Relaxed structures: TaNbGa

Superlattices of TaNbGa and NbWGa were built with (001) interfaces. Each has n planes of Ta and then n of W, and n was varied. Each stands free: its atoms and lattice relaxed, so the two kinds of layer share one in-plane lattice. The two pure crystals are given unstrained, in the same structure.

TaNbGa (I4mm), relaxed in PBEsol (GPAW):
{"group": "I4mm", "cell": {"a": 3.406, "c": 8.68}, "sites": [["Ga", "2a", 0, 0, 0.9995], ["Nb", "2a", 0, 0, 0.3348], ["Ta", "2a", 0, 0, 0.6657]]}

TaNbGa (I4mm), relaxed in OFR2 (VASP):
{"group": "I4mm", "cell": {"a": 3.404, "c": 8.684}, "sites": [["Ga", "2a", 0, 0, 0], ["Nb", "2a", 0, 0, 0.335], ["Ta", "2a", 0, 0, 0.665]]}

TaNb2WGa2 (P4mm), 1 + 1 superlattice, relaxed in PBEsol (GPAW):
{"group": "P4mm", "cell": {"a": 3.372, "c": 8.664}, "sites": [["Ga", "1a", 0, 0, 0.003], ["Ga", "1b", 0.5, 0.5, 0.4986], ["Nb", "1a", 0, 0, 0.3252], ["Nb", "1b", 0.5, 0.5, 0.837], ["Ta", "1a", 0, 0, 0.6694], ["W", "1b", 0.5, 0.5, 0.1669]]}

TaNb2WGa2 (P4mm), 1 + 1 superlattice, relaxed in OFR2 (VASP):
{"group": "P4mm", "cell": {"a": 3.376, "c": 8.642}, "sites": [["Ga", "1a", 0, 0, 0.0034], ["Ga", "1b", 0.5, 0.5, 0.4992], ["Nb", "1a", 0, 0, 0.3257], ["Nb", "1b", 0.5, 0.5, 0.8376], ["Ta", "1a", 0, 0, 0.6683], ["W", "1b", 0.5, 0.5, 0.166]]}

TaNb2WGa2 (P4mm), 2 + 2 superlattice, relaxed in r2SCAN (VASP):
{"group": "P4mm", "cell": {"a": 3.394, "c": 17.381}, "sites": [["Ga", "1a", 0, 0, 0.0039], ["Ga", "1a", 0, 0, 0.4974], ["Ga", "1b", 0.5, 0.5, 0.2504], ["Ga", "1b", 0.5, 0.5, 0.7511], ["Nb", "1a", 0, 0, 0.1653], ["Nb", "1a", 0, 0, 0.6663], ["Nb", "1b", 0.5, 0.5, 0.411], ["Nb", "1b", 0.5, 0.5, 0.9212], ["Ta", "1a", 0, 0, 0.8363], ["Ta", "1b", 0.5, 0.5, 0.5814], ["W", "1a", 0, 0, 0.3304], ["W", "1b", 0.5, 0.5, 0.0855]]}

TaNb2WGa2 (P4mm), 2 + 2 superlattice, relaxed in PBEsol (GPAW):
{"group": "P4mm", "cell": {"a": 3.374, "c": 17.3}, "sites": [["Ga", "1a", 0, 0, 0.0035], ["Ga", "1a", 0, 0, 0.4972], ["Ga", "1b", 0.5, 0.5, 0.2502], ["Ga", "1b", 0.5, 0.5, 0.7507], ["Nb", "1a", 0, 0, 0.165], ["Nb", "1a", 0, 0, 0.6663], ["Nb", "1b", 0.5, 0.5, 0.411], ["Nb", "1b", 0.5, 0.5, 0.9207], ["Ta", "1a", 0, 0, 0.8364], ["Ta", "1b", 0.5, 0.5, 0.5819], ["W", "1a", 0, 0, 0.3311], ["W", "1b", 0.5, 0.5, 0.0859]]}

NbWGa (I4mm), relaxed in PBEsol (GPAW):
{"group": "I4mm", "cell": {"a": 3.349, "c": 8.579}, "sites": [["Ga", "2a", 0, 0, 0.0023], ["Nb", "2a", 0, 0, 0.3285], ["W", "2a", 0, 0, 0.6692]]}
